Relaxed structures: LiAgPb2Cl6

In LiAgPb2Cl6, every Cl atom was replaced by Br or I. Each began in the structure of LiAgPb2Cl6, and the atoms and the lattice relaxed within its symmetry.

LiAgPb2Br6 (R3), relaxed in PBEsol:
{"group": "R3", "cell": {"a": 7.295, "c": 19.323}, "sites": [["Ag", "3a", 0, 0, 0.4969], ["Br", "9b", 0.0503, 0.3345, 0.0695], ["Br", "9b", 0.0555, 0.7057, 0.5712], ["Li", "3a", 0, 0, 0.9955], ["Pb", "3a", 0, 0, 0.3022], ["Pb", "3a", 0, 0, 0.7994]]}

LiAgPb2I6 (R3), relaxed in PBEsol:
{"group": "R3", "cell": {"a": 7.733, "c": 20.898}, "sites": [["Ag", "3a", 0, 0, 0.491], ["I", "9b", 0.0005, 0.375, 0.7372], ["I", "9b", 0.0421, 0.7044, 0.5707], ["Li", "3a", 0, 0, 0.991], ["Pb", "3a", 0, 0, 0.3057], ["Pb", "3a", 0, 0, 0.8045]]}

LiAgPb2Br6 (R3), held on the lattice of LiAgPb2Cl6, relaxed in r2SCAN:
{"group": "R3", "cell": {"a": 7.089, "c": 18.269}, "sites": [["Ag", "3a", 0, 0, 0.4946], ["Br", "9b", 0.0137, 0.4005, 0.7385], ["Br", "9b", 0.065, 0.7162, 0.5752], ["Li", "3a", 0, 0, 0.993], ["Pb", "3a", 0, 0, 0.2963], ["Pb", "3a", 0, 0, 0.7911]]}

LiAgPb2Br6 (R3), held on the lattice of LiAgPb2Cl6, relaxed in PBEsol:
{"group": "R3", "cell": {"a": 6.995, "c": 18.116}, "sites": [["Ag", "3a", 0, 0, 0.4926], ["Br", "9b", 0.0163, 0.4036, 0.7389], ["Br", "9b", 0.0656, 0.7199, 0.5755], ["Li", "3a", 0, 0, 0.9913], ["Pb", "3a", 0, 0, 0.297], ["Pb", "3a", 0, 0, 0.7918]]}
